Crystal record: CaPtH4 (Immm)

The starting structure is a calculated one from the Alexandria database (agm005771330).

Structure relaxed by r2SCAN in the program VASP. Also run on that structure: the hybrid HSE06 (VASP). Relaxed separately: PBEsol (Quantum ESPRESSO).

Computing times, on virtual CPUs of a shared Intel Xeon server
Method | k-points | One run
r2SCAN (VASP) | 11×11×11 | not given
r2SCAN (GPAW) | 11×11×11 | 2.8 min on 8 CPUs
PBEsol (Quantum ESPRESSO) | 11×11×11 | not given
MS2 (VASP) | 11×11×11 | not given
OFR2 (VASP) | 11×11×11 | not given
HSE06 (VASP) | 10×10×10 | not given
DD-PBE0 (VASP) | 6×6×6 | not given
RPA@r2SCAN (VASP) | n/a | not given
One run is the wall time to compute the 6-atom cell from scratch, at fixed geometry with those k-points, plus any analysis of its bands, orbitals and charges, which differs between methods. HSE06 (VASP) takes its exact exchange from every second k-point along each axis. One run of DD-PBE0 (VASP) leaves out the run for its permittivity. The RPA's time for a cell covers about twenty starts of its program, on the primitive cell and several k-meshes, which count as one run.

The HSE06 k-mesh misses a band edge, which was reached by a step of 0.09 eV along the r2SCAN bands. Spin-orbit coupling is left out of the properties listed below, though the crystal holds Pt.

Band gap (eV): r2SCAN gives 1.52, HSE06 gives 1.86, PBEsol gives 0.75
Formation energy (eV/atom): r2SCAN gives −0.561, PBEsol gives −0.532
Volume per atom (Å³): r2SCAN gives 10.82, PBEsol gives 10.35
Bulk modulus (GPa): PBEsol gives 50
Harmonic-mean electron mass (m_e): r2SCAN gives 0.266, PBEsol gives 0.223
Harmonic-mean hole mass (m_e): r2SCAN gives 0.77, PBEsol gives 0.45

In r2SCAN the gap is indirect; the valence edge is mainly H s and Pt p.

At 0 K, r2SCAN finds no imaginary vibration at the zone centre, though the machine-learned potential SevenNet-0 finds it unstable, with imaginary vibration at the zone centre (down to 261i cm⁻¹). The RPA's numerical error is about 5 meV per atom in a crystal with a clear gap and 15 in one without, or at times three times that, so it doesn't resolve smaller differences. In RPA@r2SCAN (VASP), at the r2SCAN geometry, this crystal's formation energy from the elements is −0.464 eV/atom.

The crystal is orthorhombic (Immm). Its primitive cell in extended XYZ format, in Å:
6
Lattice="-1.9639 2.3982 3.447 1.9639 -2.3982 3.447 1.9639 2.3982 -3.447" pbc="T T T"
H 0 1.175 2.31
H 1.964 1.223 1.136
H 1.964 1.223 -1.136
H 0 1.175 4.583
Ca 0 0 0
Pt 0 0 3.447